PdAuAgSn (R-3m)

This crystal was derived from PdAuAgIn (R-3m; itself made from Pd2AuIn by substitution) by replacing In by Sn.

We optimised the atoms and lattice with plane-wave PBE, keeping the symmetry. For comparison we relaxed it with the machine-learned potential MACE-MPA-0.

Computing times, on virtual CPUs of a shared Intel Xeon (Granite Rapids) server
Method | k-points | One run
PBE | 10×10×10 | 4.5 min on 1 CPU
r2SCAN | 10×10×10 | 2.9 min on 1 CPU
MACE-MPA-0 | n/a | under 1 s on 1 CPU
One run is the wall time to compute the 8-atom cell from scratch, at fixed geometry with those k-points, plus any analysis of its bands, orbitals and charges, which differs between methods.

A machine-learned potential finds that this structure, once disturbed, distorts and gains at least 30 meV per atom. The density of states is a broadened average over interpolated bands, and can be 20% or more from the value at the Fermi level itself.

The crystal is trigonal (R-3m). Its primitive cell in POSCAR format:
PdAuAgSn
1.0
-4.7021 0 0
2.351 -4.0721 0
2.351 1.3574 7.701
Pd Ag Sn Au
2 2 2 2
Direct
0.251 0.1255 0.3764
0.749 0.8745 0.6236
0.7518 0.3759 0.1277
0.2482 0.6241 0.8723
0 0 0
0 0.5 0.5
0.5018 0.7509 0.2527
0.4982 0.2491 0.7473

At 0 K, MACE-MPA-0 finds almost no stiffness against one strain.

Method | Formation energy (eV/atom) | Volume per atom (Å³) | Density of states at E_F (states/eV per atom)
PBE | −0.172 | 18.43 | 0.33
MACE-MPA-0 | −0.186 | 18.39 | n/a

It has no band gap in PBE.